Relaxed structures: Ge3Si3N8

One point defect at a time was put into Ge3Si3N8: N vacancy (site 3 of 8); N vacancy (site 6 of 8); Ge vacancy (site 1 of 3). The perfect cell has 28 atoms. Its lattice was held, and the atoms relaxed.

A neutral N vacancy (site 3 of 8) in Ge3Si3N8 (Pm), 28-atom cell, spin-polarized, relaxed in PBEsol (GPAW):
27
Lattice="-6.0125 0 0 0 -3.9822 6.8331 3.0062 3.8757 6.832" pbc="T T T"
N -3.006 1.013 2.296
N 0 0.999 2.3
Si -4.503 0.22 2.809
Si -1.51 0.22 2.809
N -4.504 -0.072 4.519
N -1.509 -0.072 4.519
N -3.006 -2.459 4.703
N 0 -2.468 4.752
Si -4.507 -1.671 5.17
Si -1.506 -1.671 5.17
Ge -1.399 1.326 5.801
Ge 1.399 1.326 5.801
N -3.006 1.405 6.731
N -4.501 -1.54 6.914
N -1.511 -1.54 6.914
Ge 0 -1.541 7.946
Ge -3.006 -1.477 7.984
Si -3.006 1.604 8.442
Si 0 1.632 8.512
N -1.492 2.473 8.88
N 1.492 2.473 8.88
N 0 -0.015 9.001
N -3.006 -0.006 9.103
Ge -3.006 -0.332 10.928
Ge 0 -0.313 10.858
N -1.482 -1.202 11.422
N 1.482 -1.202 11.422

A neutral N vacancy (site 6 of 8) in Ge3Si3N8 (Pm), 28-atom cell, relaxed in PBEsol (GPAW):
27
Lattice="-6.0125 0 0 0 -3.9822 6.8331 3.0062 3.8757 6.832" pbc="T T T"
N -3.006 1.01 2.297
Si -4.487 0.188 2.788
Si -1.525 0.188 2.788
N -4.507 -0.076 4.517
N -1.506 -0.076 4.517
N -3.006 -2.45 4.776
N 0 -2.471 4.771
Si -4.516 -1.675 5.225
Si -1.497 -1.675 5.225
Ge -1.503 1.354 5.687
Ge 1.503 1.354 5.687
N -3.006 1.438 6.726
N 0 1.45 6.719
N -4.529 -1.511 6.949
N -1.483 -1.511 6.949
Ge -3.006 -1.495 7.972
Ge 0 -1.655 8.106
Si 0 1.595 8.446
Si -3.006 1.615 8.459
N -1.506 2.452 8.896
N 1.506 2.452 8.896
N -3.006 -0.001 9.064
N 0 -0.02 9.074
Ge -3.006 -0.298 10.868
Ge 0 -0.27 10.884
N -1.497 -1.196 11.365
N 1.497 -1.196 11.365

A neutral Ge vacancy (site 1 of 3) in Ge3Si3N8 (Pm), 28-atom cell, spin-polarized, relaxed in PBEsol (GPAW):
27
Lattice="-6.0125 0 0 0 -3.9822 6.8331 3.0062 3.8757 6.832" pbc="T T T"
N -2.993 1.033 2.29
N -0.013 1.033 2.29
Si -4.509 0.257 2.748
Si -1.503 0.204 2.761
N -4.509 -0.191 4.41
N -1.503 -0.085 4.482
N -2.997 -2.477 4.824
N -0.01 -2.477 4.824
Si -1.503 -1.66 5.215
Si -4.509 -1.694 5.258
Ge -1.503 1.348 5.669
N -2.979 1.307 6.739
N -0.027 1.307 6.739
N -1.503 -1.473 6.946
N -4.509 -1.574 6.975
Ge -3.004 -1.442 7.997
Ge -0.003 -1.442 7.997
Si -3.011 1.636 8.42
Si 0.004 1.636 8.42
N -1.503 2.511 8.866
N 1.503 2.478 8.865
N -2.998 0.029 9.112
N -0.009 0.029 9.112
Ge -3.047 -0.322 10.94
Ge 0.04 -0.322 10.94
N 1.503 -1.322 11.374
N -1.503 -1.159 11.416
